Relaxed structures: Hf3Zr2N5

One point defect at a time was put into Hf3Zr2N5: N vacancy (next to 3 Hf and 3 Zr); N vacancy (next to 5 Hf and 1 Zr); Hf-on-Zr antisite. The perfect cell has 30 atoms. Its lattice was held, and the atoms relaxed.

Hf3Zr2N5 (C2/m), relaxed in PBE (VASP):
{"group": "C2/m", "cell": {"a": 10.701, "b": 3.218, "c": 7.915, "beta": 119.57}, "sites": [["Hf", "2a", 0, 0, 0], ["Hf", "4i", 0.1964, 0, 0.7959], ["N", "2c", 0, 0, 0.5], ["N", "4i", 0.103, 0.5, 0.9051], ["N", "4i", 0.1999, 0, 0.2899], ["Zr", "4i", 0.1033, 0.5, 0.402]]}

A neutral N vacancy (next to 3 Hf and 3 Zr) in Hf3Zr2N5 (C2/m), 30-atom cell, relaxed in PBE (VASP):
29
Lattice="5.3505 -4.8274 -0.0055 5.3505 4.8274 -0.0055 -3.8984 0 6.8883" pbc="T T T"
Hf 0.003 0 0.033
N 3.886 -3.218 0.656
N 3.87 0 0.653
N 3.886 3.218 0.656
Hf 2.455 -1.63 1.387
Hf 7.794 0 1.398
Hf 2.455 1.63 1.387
N 6.351 -1.618 1.994
N 1.021 0 2.005
N 6.351 1.618 1.994
Zr 4.875 0 2.733
Zr 4.872 -3.209 2.766
Zr 4.872 3.209 2.766
N 3.399 -1.597 3.432
N -1.939 0 3.436
N 3.399 1.597 3.432
Zr 1.956 -3.185 4.108
Zr 1.924 0 4.129
Zr 1.956 3.185 4.108
N 0.442 -1.598 4.88
N 0.442 1.598 4.88
Hf 4.323 -1.642 5.497
Hf -1.006 0 5.472
Hf 4.323 1.642 5.497
N 2.923 -3.224 6.232
N 2.918 0 6.232
N 2.923 3.224 6.232
Hf 1.462 -1.608 6.871
Hf 1.462 1.608 6.871

A neutral N vacancy (next to 5 Hf and 1 Zr) in Hf3Zr2N5 (C2/m), 30-atom cell, relaxed in PBE (VASP):
29
Lattice="5.3505 -4.8274 -0.0055 5.3505 4.8274 -0.0055 -3.8984 0 6.8883" pbc="T T T"
Hf -0.008 0 0.018
N 3.879 -3.217 0.652
N 3.879 3.217 0.652
Hf 2.416 -1.646 1.412
Hf 7.809 0 1.377
Hf 2.416 1.646 1.412
N 6.361 -1.601 2.005
N 1.013 0 1.996
N 6.361 1.601 2.005
Zr 4.893 -3.229 2.755
Zr 4.884 0 2.771
Zr 4.893 3.229 2.755
N 3.408 -1.618 3.435
N 8.73 0 3.442
N 3.408 1.618 3.435
Zr 1.92 -3.193 4.127
Zr 1.919 0 4.117
Zr 1.92 3.193 4.127
N 0.433 -1.611 4.887
N 5.812 0 4.865
N 0.433 1.611 4.887
Hf 4.345 -1.6 5.484
Hf -1.008 0 5.455
Hf 4.345 1.6 5.484
N 2.925 -3.225 6.223
N 2.929 0 6.225
N 2.925 3.225 6.223
Hf 1.485 -1.647 6.864
Hf 1.485 1.647 6.864

A neutral Hf-on-Zr antisite in Hf3Zr2N5 (C2/m), 30-atom cell, relaxed in PBE (VASP):
30
Lattice="5.3505 -4.8274 -0.0055 5.3505 4.8274 -0.0055 -3.8984 0 6.8883" pbc="T T T"
Hf 5.348 -1.612 0.001
Hf 0.009 0 0.009
Hf 5.348 1.612 0.001
N 3.876 -3.225 0.645
N 3.878 0 0.647
N 3.876 3.225 0.645
Hf 2.459 -1.611 1.398
Hf 7.798 0 1.393
Hf 2.459 1.611 1.398
N 6.366 -1.613 1.988
N 1.015 0 2.038
N 6.366 1.613 1.988
Zr 4.872 -3.198 2.759
Zr 4.895 0 2.758
Zr 4.872 3.198 2.759
N -1.94 0 3.434
N 3.368 -1.578 3.457
N 3.368 1.578 3.457
Zr 1.914 -3.233 4.115
Hf 1.916 0 4.115
Zr 1.914 3.233 4.115
N 0.474 -1.579 4.874
N 5.789 0 4.889
N 0.474 1.579 4.874
Hf 4.362 -1.621 5.475
Hf -1.011 0 5.483
Hf 4.362 1.621 5.475
N 2.922 -3.214 6.229
N 2.915 0 6.193
N 2.922 3.214 6.229
